Tetragonal Mg4CuAl from first principles

Mg4CuAl was derived from Mg4CuGa (I422) by replacing Ga by Al.

Method
The DFT code relaxed the cell in r2SCAN, with the DFT code's soft PAW datasets, plane waves to 500 eV, Gaussian smearing of 0.1 eV. A copy was also relaxed with the hybrid HSE06.

Computing times, on virtual CPUs of a shared AMD EPYC server
Method | k-points | One run
r2SCAN | 8×8×8 | 50 s on 1 CPU
HSE12 | 7×7×7 | 85 s on 4 CPUs
HSE06 | 7×7×7 | 83 s on 4 CPUs
One run is the wall time to compute the 6-atom cell from scratch, at fixed geometry with those k-points, plus any analysis of its bands, orbitals and charges, which differs between methods.

The plasma energy is the unscreened one, from the bands' slopes on the Fermi surface, which was sampled on a fine grid of its own, and not on the k-mesh. It is not the plasmon's energy, which is shifted by transitions between bands. Among metals that have been measured, Drude fits to optical data mostly come within 10% of such values for simple and noble metals. They are up to about 40% lower for transition metals and their compounds, and lower still for strongly correlated ones. The mean over directions is a root mean square. The resistivity is only the part that phonons cause in a perfect, ordered crystal, by the Boltzmann equation with harmonic phonons and no thermal expansion. In tests, half of 74 compounds measured 1.1 to 2 times r2SCAN's value, or 1.2 to 2.1 times PBEsol's, in part from their defects. A quarter measured more, carbides often several times as much, and a few about a third less than was computed. The mean over directions is the inverse of the mean conductivity, and is near a polycrystal's value. HSE06 tends to make a metal's bands too wide and its moments too large, so a GGA is often nearer to measurement.

Properties
Formation energy (eV/atom): r2SCAN gives −0.040, HSE06 gives −0.052
Volume per atom (Å³): r2SCAN gives 19.29, HSE06 gives 19.70
Resistivity from phonons at 300 K (mean over directions), in μΩ cm: r2SCAN gives 8.94
Drude plasma energy (mean over directions), in eV: r2SCAN gives 6.32

It has no band gap in r2SCAN. It has none in HSE12 or HSE06 either. r2SCAN+D4 in a DFT program has no result, as its dispersion term jumps near this geometry.

Stability
At 0 K, r2SCAN finds no imaginary vibration in a supercell of 48 atoms.

Structure
Tetragonal, I422 (No. 97), with a = 6.779 Å, c = 5.038 Å
Mg 8j (0.342, 0.158, 1/4)
Cu 2a (0, 0, 0)
Al 2b (0, 0, 1/2)